Relaxed structures: Li2RhGa

Biaxial strain was applied to Li2RhGa in the (001) plane. Positive strain is tensile. The atoms and the rest of the lattice relaxed, so that the only stress is the imposed one.

Li2RhGa (F-43m), -3% biaxial strain in the (001) plane, relaxed in PBEsol (VASP):
{"group": "I-4m2", "cell": {"a": 4.057, "c": 6.18}, "sites": [["Ga", "2d", 0, 0.5, 0.75], ["Li", "2b", 0, 0, 0.5], ["Li", "2c", 0, 0.5, 0.25], ["Rh", "2a", 0, 0, 0]]}

Li2RhGa (F-43m), -1.5% biaxial strain in the (001) plane, relaxed in PBEsol (VASP):
{"group": "I-4m2", "cell": {"a": 4.119, "c": 6.033}, "sites": [["Ga", "2d", 0, 0.5, 0.75], ["Li", "2b", 0, 0, 0.5], ["Li", "2c", 0, 0.5, 0.25], ["Rh", "2a", 0, 0, 0]]}

Li2RhGa (F-43m), +1.5% biaxial strain in the (001) plane, relaxed in PBEsol (VASP):
{"group": "I-4m2", "cell": {"a": 4.245, "c": 5.809}, "sites": [["Ga", "2c", 0, 0.5, 0.25], ["Li", "2b", 0, 0, 0.5], ["Li", "2d", 0, 0.5, 0.75], ["Rh", "2a", 0, 0, 0]]}

Li2RhGa (F-43m), +3% biaxial strain in the (001) plane, relaxed in PBEsol (VASP):
{"group": "I-4m2", "cell": {"a": 4.308, "c": 5.71}, "sites": [["Ga", "2d", 0, 0.5, 0.75], ["Li", "2b", 0, 0, 0.5], ["Li", "2c", 0, 0.5, 0.25], ["Rh", "2a", 0, 0, 0]]}

Li2RhGa (F-43m), +3% biaxial strain in the (001) plane, other dimensions held, relaxed in PBEsol (VASP):
{"group": "I-4m2", "cell": {"a": 4.308, "c": 5.914}, "sites": [["Ga", "2d", 0, 0.5, 0.75], ["Li", "2b", 0, 0, 0.5], ["Li", "2c", 0, 0.5, 0.25], ["Rh", "2a", 0, 0, 0]]}
